Crystal record: Sc2AlIn2GaN6 (C2)

This crystal was modelled from ScInN2 (R-3m; itself made from ScN by substitution) by replacing 33.3% of the Sc by Al in an ordered pattern, then replacing 33.3% of the In by Ga in an ordered pattern.

Method
Structure relaxed by LDA in the program Quantum ESPRESSO. Also run on that structure: r2SCAN+rVV10 (VASP) and PBE (VASP). Relaxed separately: the machine-learned potential SevenNet-l3i5.

Computing times, on virtual CPUs of a shared server
Method | k-points | One run
LDA (Quantum ESPRESSO) | 5×5×5 | 2.3 min on 8 CPUs
PBE (VASP) | 5×5×5 | not given
r2SCAN+rVV10 (VASP) | 5×5×5 | not given
SevenNet-l3i5 | n/a | under 1 s on 1 CPU
One run is the wall time to compute the 12-atom cell from scratch, at fixed geometry with those k-points, plus any analysis of its bands, orbitals and charges, which differs between methods.

Structure
The crystal is monoclinic, C2 (No. 5), with a = 5.394 Å, b = 9.432 Å, c = 5.300 Å, β = 108.5°. Its sites are N 4c (0.238, 0.162, 0.232), 4c (0.264, 0.493, 0.234), 4c (0.225, 0.839, 0.247); Al 2a (0, 0.997, 0); Sc 2a (0, 0.330, 0), 2a (0, 0.666, 0); Ga 2b (0, 0.847, 1/2); In 2b (0, 0.168, 1/2), 2b (0, 0.503, 1/2). Sc has 6 N at 2.15 to 2.27 Å; Al has 6 N at 2.04 to 2.14 Å; In has 6 N at 2.20 to 2.31 Å.

Properties
Property | Method and value
Band gap (eV) | LDA gives 2.18, r2SCAN+rVV10 gives 2.74, PBE gives 2.28
Formation energy (eV/atom) | LDA gives −1.022, SevenNet-l3i5 gives −0.710
Volume per atom (Å³) | LDA gives 10.65, SevenNet-l3i5 gives 11.40
Bulk modulus (GPa) | SevenNet-l3i5 gives 159
Harmonic-mean hole mass (m_e) | PBE gives 0.50

In LDA the gap is indirect; the valence edge is mainly N p; the conduction edge is mainly Sc d.

Stability
At 0 K, SevenNet-l3i5 finds no imaginary vibration in a supercell of 24 atoms. Its LDA energy of mixing from Sc2AlIn3N6 and Sc2AlGa3N6 in the C2/m structure is +19 meV/atom.